Relaxed structures: ScNbZr2H6

In ScNbZr2H6 at 1.5 GPa, every Sc atom was replaced by Al or Ga. Each began in the structure of ScNbZr2H6, and the atoms and the lattice relaxed at 1.5 GPa within its symmetry.

AlNbZr2H6 (Amm2), at 1.5 GPa, relaxed in rVV10:
{"group": "Amm2", "cell": {"a": 5.94, "b": 3.07, "c": 11.165}, "sites": [["Al", "2a", 0, 0, 0.3367], ["H", "2a", 0, 0, 0.7065], ["H", "2b", 0.5, 0, 0.283], ["H", "4c", 0.1594, 0, 0.9115], ["H", "4c", 0.3378, 0, 0.0946], ["Nb", "2b", 0.5, 0, 0.6671], ["Zr", "2a", 0, 0, 0.0754], ["Zr", "2b", 0.5, 0, 0.9192]]}

GaNbZr2H6 (Amm2), at 1.5 GPa, relaxed in rVV10:
{"group": "Amm2", "cell": {"a": 5.984, "b": 3.199, "c": 11.056}, "sites": [["Ga", "2a", 0, 0, 0.3305], ["H", "2a", 0, 0, 0.6762], ["H", "2b", 0.5, 0, 0.2868], ["H", "4c", 0.1657, 0, 0.9164], ["H", "4c", 0.3366, 0, 0.1029], ["Nb", "2b", 0.5, 0, 0.6695], ["Zr", "2a", 0, 0, 0.0734], ["Zr", "2b", 0.5, 0, 0.9251]]}
